Relaxed structures: Sr2AlGeAs

In Sr2AlGeAs, one Ge atom in 6 was replaced by Si or Sn. All runs used one cell of 30 atoms, in which the atoms and the lattice relaxed.

Sr2AlGeAs (P-1), relaxed in HSE06:
{"group": "P-1", "cell": {"a": 4.284, "b": 7.68, "c": 9.47, "alpha": 72.97, "beta": 89.98, "gamma": 89.99}, "sites": [["Al", "2i", 0.2499, 0.5023, 0.2713], ["As", "2i", 0.25, 0.8237, 0.1756], ["Ge", "2i", 0.2501, 0.6831, 0.6951], ["Sr", "2i", 0.2499, 0.231, 0.0399], ["Sr", "2i", 0.2501, 0.1767, 0.5966]]}

Sr2AlGeAs (P-1), relaxed in PBEsol:
{"group": "P-1", "cell": {"a": 4.266, "b": 7.582, "c": 9.209, "alpha": 73.78, "beta": 89.98, "gamma": 90.0}, "sites": [["Al", "2i", 0.2498, 0.51, 0.2776], ["As", "2i", 0.25, 0.8329, 0.1725], ["Ge", "2i", 0.2502, 0.678, 0.6927], ["Sr", "2i", 0.25, 0.2382, 0.0405], ["Sr", "2i", 0.25, 0.1748, 0.5951]]}

Si substituting for Ge in Sr2AlGeAs (P-1), 1 in 6, relaxed in HSE06:
30
Lattice="7.6791 -4.2787 -0.0066 -2.7665 4.2798 9.0539 -7.678 -8.5556 0.0045" pbc="T T T"
Sr -1.882 -7.483 0.368
Sr -1.884 -3.213 0.366
Sr 5.797 -3.209 0.36
As -6.806 -7.481 1.594
As 0.873 -7.49 1.59
As 0.869 -3.21 1.589
Al -4.601 -7.464 2.458
Al -4.601 -3.228 2.46
Al 3.073 -3.211 2.454
Ge -3.28 -9.618 2.761
Ge 4.404 -5.355 2.754
Si -3.301 -5.347 2.756
Sr 0.23 -5.349 3.648
Sr -7.443 -5.346 3.658
Sr 0.249 -1.067 3.651
Sr -3.01 -7.481 5.398
Sr -3.003 -3.211 5.396
Sr 4.675 -3.208 5.395
Ge -7.171 -3.206 6.295
Ge 0.512 -3.208 6.29
Ge 0.511 1.071 6.292
Al -5.839 -5.344 6.6
Al 1.843 -5.348 6.589
Al 1.844 -1.069 6.595
As -3.636 -5.343 7.464
As -3.633 -1.071 7.463
As 4.047 -1.069 7.459
Sr -8.558 -5.344 8.698
Sr -0.881 -5.345 8.685
Sr -0.879 -1.07 8.69

Si substituting for Ge in Sr2AlGeAs (P-1), 1 in 6, relaxed in PBEsol:
30
Lattice="7.5798 -4.2607 0.0656 -2.6455 4.2624 8.8169 -7.5796 -8.521 -0.0681" pbc="T T T"
Sr -1.911 -7.451 0.347
Sr -1.913 -3.2 0.345
Sr 5.669 -3.195 0.41
As -6.767 -7.453 1.464
As 0.814 -7.458 1.531
As 0.811 -3.196 1.532
Al -4.596 -7.439 2.411
Al -4.596 -3.211 2.414
Al 2.98 -3.199 2.48
Ge -3.257 -9.582 2.687
Si -3.282 -5.326 2.684
Ge 4.328 -5.332 2.752
Sr -7.327 -5.325 3.516
Sr 0.243 -5.327 3.579
Sr 0.261 -1.063 3.582
Sr -2.902 -7.451 5.23
Sr -2.895 -3.198 5.229
Sr 4.684 -3.194 5.299
Ge -6.974 -3.193 6.059
Ge 0.609 -3.194 6.125
Ge 0.61 1.068 6.129
Al -5.626 -5.321 6.338
Al 1.956 -5.324 6.397
Al 1.957 -1.064 6.404
As -3.456 -5.321 7.284
As -3.454 -1.066 7.281
As 4.126 -1.064 7.351
Sr -8.31 -5.323 8.408
Sr -0.731 -5.323 8.471
Sr -0.731 -1.065 8.473

Si substituting for Ge in Sr2AlGeAs (P-1), 1 in 6, relaxed in r2SCAN:
30
Lattice="7.6733 -4.2781 -0.0311 -2.7935 4.2787 9.0795 -7.6718 -8.5535 0.0293" pbc="T T T"
Sr 5.798 -3.209 0.339
Sr -1.875 -7.483 0.371
Sr -1.876 -3.21 0.37
As -6.798 -7.482 1.626
As 0.875 -7.486 1.597
As 0.875 -3.21 1.596
Al 3.089 -3.21 2.427
Al -4.582 -7.468 2.456
Al -4.582 -3.221 2.458
Ge 4.414 -5.352 2.733
Ge -3.26 -9.618 2.763
Si -3.287 -5.345 2.757
Sr -7.439 -5.345 3.691
Sr 0.227 -5.348 3.659
Sr 0.241 -1.069 3.66
Sr -3.028 -7.482 5.416
Sr -3.025 -3.208 5.415
Sr 4.648 -3.208 5.388
Ge -7.207 -3.206 6.344
Ge 0.468 -3.207 6.313
Ge 0.468 1.07 6.315
Al 1.795 -5.346 6.618
Al 1.795 -1.069 6.622
Al -5.879 -5.344 6.652
As -3.665 -5.344 7.482
As -3.664 -1.069 7.482
As 4.009 -1.069 7.453
Sr -8.587 -5.343 8.742
Sr -0.915 -5.344 8.709
Sr -0.914 -1.07 8.711

Sn substituting for Ge in Sr2AlGeAs (P-1), 1 in 6, relaxed in HSE06:
30
Lattice="7.6938 -4.3232 -0.0057 -2.7711 4.3237 9.0767 -7.692 -8.6431 0.004" pbc="T T T"
Sr -1.893 -7.586 0.319
Sr -1.882 -3.216 0.341
Sr 5.798 -3.247 0.337
As -6.847 -7.596 1.597
As 0.843 -7.538 1.584
As 0.875 -3.233 1.591
Al -4.652 -7.707 2.468
Al 3.037 -7.434 2.453
Al 3.08 -3.229 2.454
Ge -3.254 -9.765 2.764
Sn -3.267 -5.404 2.764
Ge 4.407 -5.361 2.771
Sr -7.394 -5.402 3.65
Sr 0.275 -5.385 3.668
Sr 0.198 -1.097 3.658
Sr -2.975 -7.589 5.437
Sr 4.675 -3.236 5.411
Sr -3.028 -3.219 5.452
Ge -7.154 -3.248 6.326
Ge 0.509 -3.235 6.318
Ge 0.519 1.083 6.307
Al -5.826 -5.411 6.616
Al 1.838 -5.393 6.628
Al 1.838 -1.078 6.603
As -3.617 -5.419 7.481
As -3.646 -1.06 7.486
As 4.047 -1.081 7.468
Sr -8.584 -5.409 8.704
Sr -0.897 -1.066 8.71
Sr -0.871 -5.404 8.756

Sn substituting for Ge in Sr2AlGeAs (P-1), 1 in 6, relaxed in PBEsol:
30
Lattice="7.5907 -4.3039 0.0657 -2.6497 4.305 8.8373 -7.5898 -8.6061 -0.0677" pbc="T T T"
Sr -1.922 -7.561 0.296
Sr -1.91 -3.194 0.324
Sr 5.669 -3.23 0.386
As -6.799 -7.564 1.466
As 0.783 -7.503 1.529
As 0.819 -3.22 1.536
Al -4.64 -7.676 2.427
Al 2.944 -7.402 2.48
Al 2.99 -3.216 2.481
Ge -3.222 -9.724 2.688
Sn -3.245 -5.381 2.689
Ge 4.336 -5.339 2.769
Sr -7.282 -5.38 3.505
Sr 0.272 -5.359 3.6
Sr 0.207 -1.093 3.587
Sr -2.863 -7.564 5.266
Sr -2.923 -3.196 5.285
Sr 4.683 -3.223 5.317
Ge -6.953 -3.233 6.084
Ge 0.615 1.079 6.136
Ge 0.602 -3.218 6.153
Al -5.609 -5.389 6.343
Al 1.946 -5.366 6.436
Al 1.948 -1.072 6.407
As -3.435 -5.397 7.293
As -3.471 -1.053 7.312
As 4.122 -1.076 7.358
Sr -8.33 -5.388 8.413
Sr -0.727 -5.379 8.537
Sr -0.748 -1.062 8.493

Sn substituting for Ge in Sr2AlGeAs (P-1), 1 in 6, relaxed in r2SCAN:
30
Lattice="7.6877 -4.3217 -0.0302 -2.7978 4.3219 9.1015 -7.6854 -8.6392 0.0285" pbc="T T T"
Sr -1.885 -7.584 0.325
Sr -1.874 -3.213 0.346
Sr 5.799 -3.246 0.319
As -6.837 -7.593 1.628
As 0.848 -7.536 1.589
As 0.879 -3.231 1.598
Al 3.053 -7.429 2.425
Al 3.094 -3.227 2.427
Al -4.63 -7.706 2.465
Ge 4.416 -5.357 2.75
Ge -3.237 -9.761 2.764
Sn -3.246 -5.401 2.768
Sr -7.393 -5.399 3.683
Sr 0.279 -5.383 3.676
Sr 0.192 -1.096 3.667
Sr 4.647 -3.235 5.403
Sr -2.996 -7.585 5.453
Sr -3.049 -3.218 5.468
Ge 0.467 -3.234 6.338
Ge 0.473 1.083 6.332
Ge -7.192 -3.246 6.374
Al 1.79 -1.078 6.63
Al -5.869 -5.409 6.669
Al 1.79 -5.391 6.656
As -3.648 -5.416 7.499
As -3.677 -1.06 7.504
As 4.01 -1.08 7.46
Sr -8.612 -5.407 8.747
Sr -0.931 -1.064 8.728
Sr -0.905 -5.403 8.775
